Relaxed structures: NaTl2AlF6

Films of NaTl2AlF6 with (110) faces were cut to different thicknesses. Each has the bulk's composition, and bare surfaces. Indices refer to the conventional cell of the ordered crystal (Fm-3m). The in-plane lattice was held at the bulk's, and all atoms relaxed.

NaTl2AlF6 (Fm-3m), relaxed in r2SCAN+rVV10:
{"group": "Fm-3m", "cell": {"a": 8.247}, "sites": [["Al", "4b", 0, 0, 0.5], ["F", "24e", 0, 0, 0.2791], ["Na", "4a", 0, 0, 0], ["Tl", "8c", 0.25, 0.25, 0.25]]}

The (110) surface of NaTl2AlF6 (Fm-3m), 5.9 Å film, relaxed in HSE06:
20
Lattice="5.9514 0 0 0 8.4166 0 0 0 18.5264" pbc="T T F"
F 1.639 0 6.728
F 4.312 0 6.728
Tl 0 1.918 7.509
Tl 0 6.498 7.509
Al 2.976 0 7.926
F 2.976 1.855 7.951
Na 2.976 4.208 7.977
F 2.976 6.562 7.951
F 1.691 0 9.229
F 4.26 0 9.229
F 1.285 4.208 9.297
F 4.667 4.208 9.297
Na 0 0 10.55
F 0 2.354 10.575
Al 0 4.208 10.6
F 0 6.063 10.575
Tl 2.976 2.29 11.017
Tl 2.976 6.127 11.017
F 1.337 4.208 11.799
F 4.615 4.208 11.799

The (110) surface of NaTl2AlF6 (Fm-3m), 5.9 Å film, relaxed in PBEsol:
20
Lattice="5.8745 0 0 0 8.3078 0 0 0 18.5264" pbc="T T F"
F 1.6 0 6.719
F 4.274 0 6.719
Tl 0 1.862 7.653
Tl 0 6.445 7.653
Al 2.937 0 7.914
Na 2.937 4.154 7.89
F 2.937 1.857 7.965
F 2.937 6.451 7.965
F 1.641 0 9.228
F 4.233 0 9.228
F 1.296 4.154 9.298
F 4.578 4.154 9.298
Na 0 0 10.637
F 0 2.297 10.562
Al 0 4.154 10.613
F 0 6.011 10.562
Tl 2.937 2.291 10.873
Tl 2.937 6.016 10.873
F 1.337 4.154 11.808
F 4.538 4.154 11.808

The (110) surface of NaTl2AlF6 (Fm-3m), 5.9 Å film, relaxed in r2SCAN:
20
Lattice="5.8757 0 0 0 8.3095 0 0 0 18.5264" pbc="T T F"
F 1.609 0 6.74
F 4.267 0 6.74
Tl 0 1.893 7.619
Tl 0 6.416 7.619
Al 2.938 0 7.933
Na 2.938 4.155 7.901
F 2.938 1.851 7.989
F 2.938 6.458 7.989
F 1.643 0 9.234
F 4.233 0 9.234
F 1.295 4.155 9.292
F 4.581 4.155 9.292
F 0 2.303 10.538
F 0 6.006 10.538
Na 0 0 10.625
Al 0 4.155 10.593
Tl 2.938 2.262 10.908
Tl 2.938 6.048 10.908
F 1.329 4.155 11.786
F 4.547 4.155 11.786

The (110) surface of NaTl2AlF6 (Fm-3m), 5.9 Å film, relaxed in r2SCAN+rVV10:
20
Lattice="5.8317 0 0 0 8.2473 0 0 0 18.5264" pbc="T T F"
F 1.59 0 6.735
F 4.242 0 6.735
Tl 0 1.887 7.644
Tl 0 6.36 7.644
Al 2.916 0 7.925
Na 2.916 4.124 7.882
F 2.916 1.848 7.99
F 2.916 6.399 7.99
F 1.619 0 9.225
F 4.213 0 9.225
F 1.297 4.124 9.302
F 4.535 4.124 9.302
F 0 2.276 10.536
F 0 5.971 10.536
Na 0 0 10.645
Al 0 4.124 10.602
Tl 2.916 2.237 10.882
Tl 2.916 6.011 10.882
F 1.326 4.124 11.792
F 4.506 4.124 11.792

The (110) surface of NaTl2AlF6 (Fm-3m), 8.8 Å film, relaxed in HSE06:
30
Lattice="5.9514 0 0 0 8.4166 0 0 0 21.4637" pbc="T T F"
F 1.634 0 6.575
F 4.318 0 6.575
Tl 0 1.884 7.471
Tl 0 6.533 7.471
Al 2.976 0 7.758
F 2.976 1.852 7.798
F 2.976 6.565 7.798
Na 2.976 4.208 8.079
F 1.667 0 9.071
F 4.284 0 9.071
F 1.282 4.208 9.437
F 4.669 4.208 9.437
Na 0 0 10.732
Tl 2.976 2.056 10.732
F 0 2.376 10.732
Al 0 4.208 10.732
F 0 6.041 10.732
Tl 2.976 6.36 10.732
F 1.282 4.208 12.027
F 4.669 4.208 12.027
F 1.667 0 12.393
F 4.284 0 12.393
Na 2.976 4.208 13.384
Al 2.976 0 13.706
F 2.976 1.852 13.665
F 2.976 6.565 13.665
Tl 0 1.884 13.992
Tl 0 6.533 13.992
F 1.634 0 14.888
F 4.318 0 14.888

The (110) surface of NaTl2AlF6 (Fm-3m), 8.8 Å film, relaxed in PBEsol:
30
Lattice="5.8745 0 0 0 8.3078 0 0 0 21.4637" pbc="T T F"
F 1.587 0 6.6
F 4.288 0 6.6
Tl 0 1.84 7.612
Tl 0 6.467 7.612
Al 2.937 0 7.775
F 2.937 1.852 7.831
F 2.937 6.456 7.831
Na 2.937 4.154 8.027
F 1.626 0 9.104
F 4.248 0 9.104
F 1.286 4.154 9.437
F 4.589 4.154 9.437
Na 0 0 10.732
Tl 2.937 2.056 10.732
F 0 2.316 10.732
Al 0 4.154 10.732
F 0 5.992 10.732
Tl 2.937 6.252 10.732
F 1.286 4.154 12.026
F 4.589 4.154 12.026
F 1.626 0 12.36
F 4.248 0 12.36
Na 2.937 4.154 13.437
F 2.937 1.852 13.633
F 2.937 6.456 13.633
Al 2.937 0 13.689
Tl 0 1.84 13.852
Tl 0 6.467 13.852
F 1.587 0 14.864
F 4.288 0 14.864

The (110) surface of NaTl2AlF6 (Fm-3m), 8.8 Å film, relaxed in r2SCAN:
30
Lattice="5.8757 0 0 0 8.3095 0 0 0 21.4637" pbc="T T F"
F 1.594 0 6.613
F 4.282 0 6.613
Tl 0 1.868 7.589
Tl 0 6.442 7.589
Al 2.938 0 7.784
F 2.938 1.846 7.84
F 2.938 6.463 7.84
Na 2.938 4.155 8.04
F 1.627 0 9.104
F 4.249 0 9.104
F 1.281 4.155 9.442
F 4.595 4.155 9.442
Na 0 0 10.732
Tl 2.938 2.051 10.732
F 0 2.321 10.732
Al 0 4.155 10.732
F 0 5.988 10.732
Tl 2.938 6.259 10.732
F 1.281 4.155 12.022
F 4.595 4.155 12.022
F 1.627 0 12.36
F 4.249 0 12.36
Na 2.938 4.155 13.424
F 2.938 1.846 13.624
F 2.938 6.463 13.624
Al 2.938 0 13.68
Tl 0 1.868 13.874
Tl 0 6.442 13.874
F 1.594 0 14.85
F 4.282 0 14.85

The (110) surface of NaTl2AlF6 (Fm-3m), 8.8 Å film, relaxed in r2SCAN+rVV10:
30
Lattice="5.8317 0 0 0 8.2473 0 0 0 21.4637" pbc="T T F"
F 1.572 0 6.63
F 4.26 0 6.63
Tl 0 1.867 7.634
Tl 0 6.381 7.634
Al 2.916 0 7.794
F 2.916 1.842 7.855
F 2.916 6.405 7.855
Na 2.916 4.124 8.023
F 1.607 0 9.117
F 4.224 0 9.117
F 1.279 4.124 9.444
F 4.553 4.124 9.444
Na 0 0 10.732
Tl 2.916 2.039 10.732
F 0 2.293 10.732
Al 0 4.124 10.732
F 0 5.955 10.732
Tl 2.916 6.209 10.732
F 1.279 4.124 12.02
F 4.553 4.124 12.02
F 1.607 0 12.347
F 4.224 0 12.347
Na 2.916 4.124 13.441
F 2.916 1.842 13.608
F 2.916 6.405 13.608
Al 2.916 0 13.67
Tl 0 1.867 13.829
Tl 0 6.381 13.829
F 1.572 0 14.833
F 4.26 0 14.833

The (110) surface of NaTl2AlF6 (Fm-3m), 11.7 Å film, relaxed in HSE06:
40
Lattice="5.9514 0 0 0 8.4166 0 0 0 24.401" pbc="T T F"
F 1.635 0 6.593
F 4.316 0 6.593
Tl 0 1.883 7.468
Tl 0 6.534 7.468
Al 2.976 0 7.78
F 2.976 1.85 7.815
F 2.976 6.566 7.815
Na 2.976 4.208 8.036
F 1.668 0 9.092
F 4.283 0 9.092
F 1.281 4.208 9.376
F 4.67 4.208 9.376
Na 0 0 10.748
F 0 2.378 10.666
Al 0 4.208 10.655
F 0 6.039 10.666
Tl 2.976 2.067 10.758
Tl 2.976 6.35 10.758
F 1.29 4.208 11.963
F 4.662 4.208 11.963
F 1.686 0 12.438
F 4.266 0 12.438
Tl 0 2.142 13.643
Tl 0 6.275 13.643
Al 2.976 0 13.746
F 2.976 1.83 13.735
Na 2.976 4.208 13.653
F 2.976 6.586 13.735
F 1.694 0 15.025
F 4.257 0 15.025
F 1.308 4.208 15.309
F 4.644 4.208 15.309
Na 0 0 16.365
F 0 2.358 16.586
Al 0 4.208 16.621
F 0 6.059 16.586
Tl 2.976 2.325 16.933
Tl 2.976 6.091 16.933
F 1.34 4.208 17.808
F 4.611 4.208 17.808

The (110) surface of NaTl2AlF6 (Fm-3m), 11.7 Å film, relaxed in PBEsol:
40
Lattice="5.8745 0 0 0 8.3078 0 0 0 24.401" pbc="T T F"
F 1.59 0 6.635
F 4.285 0 6.635
Tl 0 1.84 7.637
Tl 0 6.468 7.637
Al 2.937 0 7.813
F 2.937 1.85 7.868
F 2.937 6.458 7.868
Na 2.937 4.154 7.995
F 1.628 0 9.145
F 4.247 0 9.145
F 1.288 4.154 9.393
F 4.587 4.154 9.393
F 0 2.318 10.675
Al 0 4.154 10.672
F 0 5.989 10.675
Na 0 0 10.796
Tl 2.937 2.053 10.756
Tl 2.937 6.255 10.756
F 1.29 4.154 11.98
F 4.585 4.154 11.98
F 1.647 0 12.421
F 4.227 0 12.421
Tl 0 2.101 13.645
Na 2.937 4.154 13.605
Tl 0 6.207 13.645
Al 2.937 0 13.729
F 2.937 1.836 13.726
F 2.937 6.472 13.726
F 1.65 0 15.008
F 4.225 0 15.008
F 1.309 4.154 15.256
F 4.565 4.154 15.256
Na 0 0 16.406
F 0 2.304 16.533
F 0 6.004 16.533
Al 0 4.154 16.588
Tl 2.937 2.314 16.764
Tl 2.937 5.994 16.764
F 1.348 4.154 17.766
F 4.527 4.154 17.766

The (110) surface of NaTl2AlF6 (Fm-3m), 11.7 Å film, relaxed in r2SCAN:
40
Lattice="5.8757 0 0 0 8.3095 0 0 0 24.401" pbc="T T F"
F 1.597 0 6.651
F 4.278 0 6.651
Tl 0 1.869 7.611
Tl 0 6.441 7.611
Al 2.938 0 7.825
F 2.938 1.845 7.879
F 2.938 6.465 7.879
Na 2.938 4.155 8.003
F 1.629 0 9.147
F 4.247 0 9.147
F 1.285 4.155 9.394
F 4.591 4.155 9.394
F 0 2.324 10.662
Al 0 4.155 10.666
F 0 5.985 10.662
Na 0 0 10.79
Tl 2.938 2.053 10.762
Tl 2.938 6.257 10.762
F 1.285 4.155 11.972
F 4.591 4.155 11.972
F 1.653 0 12.429
F 4.222 0 12.429
Tl 0 2.102 13.639
Na 2.938 4.155 13.611
Tl 0 6.207 13.639
Al 2.938 0 13.735
F 2.938 1.831 13.739
F 2.938 6.479 13.739
F 1.653 0 15.007
F 4.223 0 15.007
F 1.309 4.155 15.254
F 4.567 4.155 15.254
Na 0 0 16.398
F 0 2.31 16.522
F 0 5.999 16.522
Al 0 4.155 16.576
Tl 2.938 2.286 16.79
Tl 2.938 6.023 16.79
F 1.341 4.155 17.75
F 4.535 4.155 17.75

The (110) surface of NaTl2AlF6 (Fm-3m), 11.7 Å film, relaxed in r2SCAN+rVV10:
40
Lattice="5.8317 0 0 0 8.2473 0 0 0 24.401" pbc="T T F"
F 1.576 0 6.679
F 4.256 0 6.679
Tl 0 1.867 7.664
Tl 0 6.38 7.664
Al 2.916 0 7.847
F 2.916 1.841 7.907
F 2.916 6.407 7.907
Na 2.916 4.124 7.994
F 1.609 0 9.171
F 4.222 0 9.171
F 1.285 4.124 9.406
F 4.547 4.124 9.406
F 0 2.296 10.667
Al 0 4.124 10.675
F 0 5.951 10.667
Na 0 0 10.805
Tl 2.916 2.04 10.768
Tl 2.916 6.208 10.768
F 1.281 4.124 11.979
F 4.551 4.124 11.979
F 1.635 0 12.422
F 4.197 0 12.422
Tl 0 2.084 13.633
Na 2.916 4.124 13.596
Tl 0 6.163 13.633
Al 2.916 0 13.726
F 2.916 1.827 13.734
F 2.916 6.42 13.734
F 1.631 0 14.995
F 4.2 0 14.995
F 1.306 4.124 15.23
F 4.525 4.124 15.23
Na 0 0 16.407
F 0 2.283 16.494
F 0 5.964 16.494
Al 0 4.124 16.554
Tl 2.916 2.257 16.737
Tl 2.916 5.991 16.737
F 1.34 4.124 17.722
F 4.492 4.124 17.722
